Computed properties of Pb4SSeTe2 (Pm)

This crystal was derived from Ge4SSeTe2 (Pm; itself made from GeSe by substitution) by replacing Ge by Pb.

Structure relaxed by rVV10 in our DFT code. Also run on that structure: the hybrid HSE06@PBE (GPAW) and r2SCAN+rVV10 (our DFT code).

Computing times, on virtual CPUs of a shared Intel Xeon (Granite Rapids) server
Method | k-points | One run
rVV10 (our DFT code) | 5×6×2 | 1.7 min on 1 CPU
r2SCAN+rVV10 (our DFT code) | 5×6×2 | 80 s on 1 CPU
HSE06@PBE (GPAW) | 3×3×1 | not given
One run is the wall time to compute the 8-atom cell from scratch, at fixed geometry with those k-points, plus any analysis of its bands, orbitals and charges, which differs between methods.

An atom moved by 1.2 Å as the cell relaxed, so its bonds may not be those that it was built with. Spin-orbit coupling is left out of the properties listed below, though the crystal holds Pb and Te. The formation energy's elemental references include the S8 molecule. In rVV10, the valence edge lies off the points of symmetry and was only roughly located, which at times puts the hole mass 10% or more off. The geometry comes from the rVV10 functional, which tends to make lattice constants too large, by up to about 3%.

Method | Band gap (eV) | Formation energy (eV/atom) | Volume per atom (Å³) | Harmonic-mean hole mass (m_e)
rVV10 | 0.54 | −0.471 | 33.27 | 0.17
HSE06@PBE | 0.81 | n/a | n/a | n/a
r2SCAN+rVV10 | 0.78 | n/a | n/a | 0.18

In rVV10 the gap is nearly direct; the valence edge is mainly Te p and Pb s. Local-orbital LDA in the program CP2K disagrees on the volume per atom, giving 29.74 Å³.

The crystal is monoclinic, Pm (No. 6), with a = 4.577 Å, b = 4.496 Å, c = 12.935 Å, β = 90.4°. Its sites are S 1a (0.280, 0, 0.8674); Pb 1b (0.686, 1/2, 0.8738), 1a (0.258, 0, 0.1359), 1a (0.262, 0, 0.6452), 1b (0.714, 1/2, 0.3741); Se 1a (0.262, 0, 0.3679); Te 1b (0.766, 1/2, 0.1172), 1b (0.771, 1/2, 0.6187).